Relaxed structures: Sn3GeO8

One point defect at a time was put into Sn3GeO8: O vacancy (site 1 of 3); O vacancy (site 2 of 3). The perfect cell has 24 atoms. Its lattice was held, and the atoms relaxed.

Sn3GeO8 (Immm), relaxed in LDA (Quantum ESPRESSO):
{"group": "Immm", "cell": {"a": 6.226, "b": 6.557, "c": 6.573}, "sites": [["Ge", "2c", 0, 0, 0.5], ["O", "4g", 0, 0.1969, 0], ["O", "4h", 0, 0.2967, 0.5], ["O", "8m", 0.2323, 0, 0.3128], ["Sn", "2d", 0, 0.5, 0], ["Sn", "4e", 0.2497, 0, 0]]}

A neutral O vacancy (site 1 of 3) in Sn3GeO8 (Immm), 24-atom cell, relaxed in LDA (Quantum ESPRESSO):
23
Lattice="6.2261 0 0 0 0 -6.5572 0 6.5726 0" pbc="T T T"
O 1.431 2.058 -6.513
O 4.795 2.058 -6.513
Ge 0 3.286 -6.536
Sn 3.113 3.286 -6.515
O 1.431 4.515 -6.513
O 4.795 4.515 -6.513
O 3.113 0 -5.237
O 0 3.286 -4.581
O 3.113 3.286 -4.54
Sn 0 0 -3.509
Ge 3.113 0 -3.276
O 1.675 1.236 -3.299
O 4.551 1.236 -3.299
O 1.675 5.336 -3.299
O 4.551 5.336 -3.299
Sn 1.558 3.286 -3.248
Sn 4.668 3.286 -3.248
O 0 3.286 -1.915
O 3.113 3.286 -1.946
O 0 0 -1.393
O 3.113 0 -1.318
Sn 1.512 0 -0.013
Sn 4.714 0 -0.013

A neutral O vacancy (site 2 of 3) in Sn3GeO8 (Immm), 24-atom cell, relaxed in LDA (Quantum ESPRESSO):
23
Lattice="6.2261 0 0 0 0 -6.5572 0 6.5726 0" pbc="T T T"
O 0.006 6.541 -5.268
O 3.12 6.509 -5.211
O 6.19 3.251 -4.628
O 3.042 3.291 -4.546
Ge 3.279 0.169 -3.279
O 1.75 1.071 -3.279
O 4.701 1.243 -3.279
Sn 4.635 3.283 -3.279
Sn 1.484 3.825 -3.279
O 4.525 5.358 -3.279
Sn 0.115 6.454 -3.279
O 3.042 3.291 -2.011
O 6.19 3.251 -1.929
O 0.006 6.541 -1.289
O 3.12 6.509 -1.346
Sn 1.56 0.003 0
O 1.43 2.035 0
O 4.73 2.012 0
Sn 3.079 3.267 0
Ge 6.194 3.252 0
O 1.426 4.51 0
O 4.751 4.483 0
Sn 4.675 6.528 0
